Relaxed structures: InGaSe2

Sheets with different numbers of (001) layers were taken from layered InGaSe2, stacked as in the bulk. Indices refer to the conventional cell of the ordered crystal (Cm). On the hexagonal axes of the simpler crystal in which Ga and In aren't told apart, (001) is of the type {0001}. Each sheet stands free in vacuum, and its atoms and in-plane lattice relaxed.

InGaSe2 (Cm), relaxed in PBE+D3(BJ) (GPAW):
{"group": "Cm", "cell": {"a": 6.751, "b": 11.693, "c": 8.432, "beta": 105.46}, "sites": [["Ga", "2a", 0.22, 0, 0.658], ["Ga", "4b", 0.3338, 0.3336, 0.0022], ["In", "2a", 0.3273, 0, 0.9809], ["In", "4b", 0.2265, 0.3338, 0.6803], ["Se", "2a", 0.2259, 0.5, 0.1437], ["Se", "2a", 0.4945, 0, 0.5146], ["Se", "4b", 0.0109, 0.1615, 0.5165], ["Se", "4b", 0.2084, 0.1726, 0.1428]]}

A sheet of InGaSe2 (Cm), 1 layer, relaxed in PBE+D3(BJ) (GPAW):
12
Lattice="6.7376 0 0 -3.3688 5.8349 0 0 0 18.1155" pbc="T T F"
Se 2.178 0 6.501
Se -1.086 1.884 6.501
Se 2.283 3.951 6.501
Ga 0.002 0 7.663
In 3.371 1.945 7.849
In 0.002 3.89 7.849
In 0.002 0 10.289
Ga 3.371 1.945 10.468
Ga 0.002 3.89 10.468
Se 2.326 0 11.622
Se -1.16 2.012 11.622
Se 2.209 3.823 11.622

A sheet of InGaSe2 (Cm), 2 layers, relaxed in PBE+D3(BJ) (GPAW):
24
Lattice="6.7421 0 0 -3.371 5.8389 0 0 0 26.2373" pbc="T T F"
Se 2.179 0 6.483
Se -1.084 1.885 6.483
Se 2.287 3.954 6.483
Ga 0.003 0 7.646
In 3.375 1.946 7.827
In 0.004 3.893 7.827
In 0.002 0 10.271
Ga 3.375 1.946 10.445
Ga 0.004 3.893 10.445
Se 2.328 0 11.595
Se -1.159 2.016 11.596
Se 2.212 3.823 11.596
Se 6.676 0 14.64
Se 3.409 1.887 14.656
Se 0.038 3.952 14.656
Ga 4.503 0 15.806
In 1.124 1.942 15.992
In -2.247 3.897 15.992
In 4.503 0 18.431
Ga 1.126 1.943 18.61
Ga -2.245 3.896 18.61
Se 0.082 0 19.768
Se 3.336 2.014 19.759
Se -0.035 3.825 19.759
